RbCoGe3O8 (C2)

The starting structure is that of RbAlSi3O8 (C2), with Al replaced by Co, and Si replaced by Ge.

VASP relaxed the atoms and the lattice in PBE+U, with PBE PAW potentials (O, Co, Ge_d, Rb_sv), a 520 eV cutoff, Gaussian smearing of 0.05 eV, U = 3.32 eV on Co d and 3×3×3 k-points along the computed cell's own vectors. r2SCAN was run once at that geometry, with no U, from the same starting spins. The spins are collinear and spin–orbit coupling is left out, so no moment has an orbital part. An atom's moment is the part within a sphere round it, so the atoms' moments needn't add up to the cell's. In a test, such moments on V to Ni lay typically 0.2 to 0.4 μB from measured ordered moments. In a test, a search of spin orders like the one below ended with antiparallel spins for three in four known antiferromagnets, and with parallel ones for seven in eight ferromagnets.

Computing times, on virtual CPUs of a shared Intel Xeon server
Method | k-points | Work | Runs | Total CPU time
PBE+U (VASP) | 3×3×3 | 1 cell of 26 atoms, relaxed | 18 | 12 h
r2SCAN (VASP) | 3×3×3 | 1 cell of 26 atoms, fixed geometry | 1 | 1.8 h
A total includes any relaxation, mostly from another method's geometry, and further runs for band edges, spin states, other properties or references, whose cells and meshes can differ.

The PBE+U formation energy is against the pure elements, each relaxed by the same method but with no U on Co. It includes the fitted corrections of Wang et al. (2021) that the Materials Project uses: −0.687 eV for each O and −1.638 eV for each Co. In a test on known compounds, such values lay typically 0.05 eV per atom from measured enthalpies, and over 0.18 in one case of ten. It doesn't show whether the crystal is stable against other compounds.

Property | Method and value
Net spin moment of the 26-atom cell | PBE+U gives 0.00 μB, r2SCAN gives 0.01 μB
Formation energy | PBE+U gives −1.963 eV/atom
Volume | PBE+U gives 17.33 Å³ per atom

In PBE+U the state given has antiparallel spins that cancel, and a gap at the computed k-points. Its spins started with sizes of 0.6 μB on Co. The crystal was first relaxed from a start with parallel spins, and one other pattern of signs was then tried at that geometry. That lay 5 meV per atom of Co below the first state, so it was relaxed in its turn and is the one given. The first had parallel spins, with a net moment of 8.00 μB for this cell. So small a difference leaves the true order open. The relaxation kept the symmetry of the atoms and their starting spins. Any distortions of under 0.02 Å were then averaged out.

The crystal is monoclinic (C2). Its 26-atom cell in JSON:
{"lattice_angstrom": [[4.6803, -7.0241, -0.063], [4.6803, 7.0241, -0.063], [-3.3769, 0.0, 6.8998]], "species": ["O", "O", "O", "O", "O", "O", "O", "O", "O", "O", "O", "O", "O", "O", "O", "O", "Co", "Co", "Ge", "Ge", "Ge", "Ge", "Ge", "Ge", "Rb", "Rb"], "fractional": [[0.3317, 0.0154, 0.7934], [0.0269, 0.3461, 0.8062], [0.6539, 0.9731, 0.1938], [0.9846, 0.6683, 0.2066], [0.149, 0.851, 0.0], [0.8551, 0.1449, 0.0], [0.9415, 0.6972, 0.6101], [0.724, 0.9657, 0.5979], [0.0343, 0.276, 0.4021], [0.3028, 0.0585, 0.3899], [0.3456, 0.3568, 0.7363], [0.6432, 0.6544, 0.2637], [0.2685, 0.6426, 0.7264], [0.6547, 0.2848, 0.744], [0.7152, 0.3453, 0.256], [0.3574, 0.7315, 0.2736], [0.3948, 0.1593, 0.6554], [0.8407, 0.6052, 0.3446], [0.1568, 0.3964, 0.6595], [0.6036, 0.8432, 0.3405], [0.1738, 0.797, 0.7735], [0.802, 0.1882, 0.7815], [0.8118, 0.198, 0.2185], [0.203, 0.8262, 0.2265], [0.7123, 0.687, 0.8626], [0.313, 0.2877, 0.1374]]}

Spin moments in μB, in the same order of atoms:
PBE+U: 0.17 0.01 −0.01 −0.17 0.00 0.00 −0.18 0.00 0.00 0.18 0.15 −0.15 0.01 0.15 −0.15 −0.01 3.05 −3.05 0.01 −0.01 0.01 0.01 −0.01 −0.01 0.00 0.00
r2SCAN: 0.19 0.01 −0.01 −0.19 0.00 0.00 −0.20 0.00 0.00 0.20 0.16 −0.16 0.01 0.17 −0.17 −0.01 3.00 −3.00 0.01 −0.01 0.01 0.01 −0.01 −0.01 0.00 0.00